Crystal record: CuB2I8 (P-3m1)

This crystal was derived from MgB2Br8 (P-3m1; itself made from MgAl2H8 by substitution) by replacing Br by I, then replacing Mg by Zn, then replacing Zn by Cu.

How was it computed?
PBE+D3(BJ): plane-wave DFT (VASP), gave the structure

Computing times, on virtual CPUs of a shared server
Method | k-points | One run
PBE+D3(BJ) (VASP) | 5×5×4 | not given
r2SCAN+D3(BJ) (GPAW) | 5×5×4 | 3.6 min on 6 CPUs
One run is the wall time to compute the 11-atom cell from scratch, at fixed geometry with those k-points, plus any analysis of its bands, orbitals and charges, which differs between methods.

A machine-learned potential finds that this structure, once disturbed, distorts and gains at least 150 meV per atom. The density of states is a broadened average over interpolated bands, and can be 20% or more from the value at the Fermi level itself. The formation energy's elemental references include the I2 molecule.

What does the calculation predict?
Property | PBE+D3(BJ)
Formation energy (eV/atom) | −0.146
Volume per atom (Å³) | 34.15
Density of states within 0.4 eV of E_F (states/eV per atom) | 0.45

It has no band gap in PBE+D3(BJ), and the states at the Fermi level are mainly I p.

Where are the atoms?
The crystal is trigonal (P-3m1). Its primitive cell in extended XYZ format, in Å:
11
Lattice="7.5479 0 0 -3.7739 6.5366 0 0 0 7.6129" pbc="T T T"
B 0 4.358 5.169
B 3.774 2.179 2.444
Cu 0 0 0
I 5.665 1.087 1.818
I 3.774 4.363 1.818
I 1.882 1.087 1.818
I 0 4.358 2.968
I 3.774 2.179 4.644
I -1.891 5.45 5.795
I 0 2.174 5.795
I 1.891 5.45 5.795